Relaxed structures: TaC

Films of TaC with (110) faces were cut to different thicknesses. Each has the bulk's composition, and bare surfaces. The in-plane lattice was held at the bulk's, and all atoms relaxed.

The (110) surface of TaC (F-43m), 6.8 Å film, relaxed in PBEsol (GPAW):
8
Lattice="4.7931 0 0 0 3.3892 0 0 0 18.084" pbc="T T F"
C 1.175 0 6.458
Ta 2.214 1.695 6.724
C 3.685 1.695 8.11
Ta 0.115 0 8.225
Ta 2.512 1.695 9.859
C 1.288 0 9.974
Ta 4.611 0 11.36
C 3.572 1.695 11.626

The (110) surface of TaC (F-43m), 10.2 Å film, relaxed in PBEsol (GPAW):
12
Lattice="4.7931 0 0 0 3.3892 0 0 0 21.4733" pbc="T T F"
C 1.176 0 6.44
Ta 2.21 1.695 6.726
Ta 0.099 0 8.19
C 3.652 1.695 8.161
Ta 2.409 1.695 9.848
C 1.238 0 9.944
C 3.634 1.695 11.529
Ta 0.013 0 11.625
C 1.256 0 13.312
Ta 2.496 1.695 13.283
Ta 4.607 0 14.748
C 3.572 1.695 15.034
